CuSc2Al3O8 (P1)

CuSc2Al3O8 was modelled from CuIn2Al3O8 (Cm; itself made from InGaZnO4 by substitution) by replacing In by Sc.

How was it computed?
The geometry is from PBE (420 eV cutoff). Single-point runs followed with the hybrid HSEsol and r2SCAN.

Computing times, on virtual CPUs of a shared Intel Xeon (Granite Rapids) server
Method | k-points | One run
PBE | 9×5×4 | 2.2 min on 2 CPUs
r2SCAN | 9×5×4 | 7.4 min on 1 CPU
HSEsol | 5×3×2 | 5.9 min on 2 CPUs
One run is the wall time to compute the 14-atom cell from scratch, at fixed geometry with those k-points, plus any analysis of its bands, orbitals and charges, which differs between methods.

Where are the atoms?
The crystal is triclinic (P1). Its primitive cell in fractional coordinates:
a, b, c = 3.22, 5.666, 8.589 Å; α, β, γ = 94.96°, 101.76°, 90.2°
O 0.4147 0.1655 0.9042
O 0.0513 0.37 0.132
O 0.1748 0.0662 0.3529
O 0.2956 0.4633 0.5929
O 0.9219 0.6496 0.8678
O 0.5513 0.8489 0.1333
O 0.6754 0.5497 0.3618
O 0.8037 0.8932 0.5745
Al 0.172 0.3912 0.3567
Al 0.8262 0.6082 0.6495
Al 0.6763 0.8929 0.357
Cu 0.4698 0.0761 0.6958
Sc 0.9827 0.0168 0.0154
Sc 0.4845 0.5085 0.0062

Sc has 6 O at 2.05 to 2.33 Å.

What is known of its stability?
The machine-learned potential MACE-MPA-0 relaxes the crystal into a higher symmetry, or very nearly so.

What does the calculation predict?
Method | Band gap (eV) | Formation energy (eV/atom) | Volume per atom (Å³) | Harmonic-mean electron mass (m_e)
PBE | 1.89 | −2.818 | 10.91 | 0.522
HSEsol | 3.38 | n/a | n/a | n/a
r2SCAN | 2.23 | n/a | n/a | 0.577

In PBE the gap is indirect; the valence edge is mainly Cu d.